Relaxed structures: MoReS2Te2

In MoReS2Te2, every Mo atom was replaced by Hf, Ta or W. Each began in the structure of MoReS2Te2, and the atoms and the lattice relaxed within its symmetry.

MoReS2Te2 (P3m1), relaxed in PBE+D3(BJ) (VASP):
{"group": "P3m1", "cell": {"a": 3.285, "c": 12.859}, "sites": [["Mo", "1a", 0, 0, 0.2626], ["Re", "1c", "2/3", "1/3", 0.7652], ["S", "1a", 0, 0, 0.8748], ["S", "1c", "2/3", "1/3", 0.3781], ["Te", "1a", 0, 0, 0.6073], ["Te", "1c", "2/3", "1/3", 0.1119]]}

WReS2Te2 (P3m1), relaxed in PBE+D3(BJ) (VASP):
{"group": "P3m1", "cell": {"a": 3.286, "c": 12.926}, "sites": [["Re", "1c", "2/3", "1/3", 0.7666], ["S", "1a", 0, 0, 0.8755], ["S", "1c", "2/3", "1/3", 0.377], ["Te", "1a", 0, 0, 0.6093], ["Te", "1c", "2/3", "1/3", 0.1106], ["W", "1a", 0, 0, 0.2611]]}

HfReS2Te2 (P3m1), held on the lattice of MoReS2Te2, relaxed in PBE+D3(BJ) (VASP):
{"group": "P3m1", "cell": {"a": 3.285, "c": 12.86}, "sites": [["Hf", "1a", 0, 0, 0.2719], ["Re", "1c", "2/3", "1/3", 0.7599], ["S", "1a", 0, 0, 0.8697], ["S", "1c", "2/3", "1/3", 0.3955], ["Te", "1a", 0, 0, 0.6046], ["Te", "1c", "2/3", "1/3", 0.0983]]}
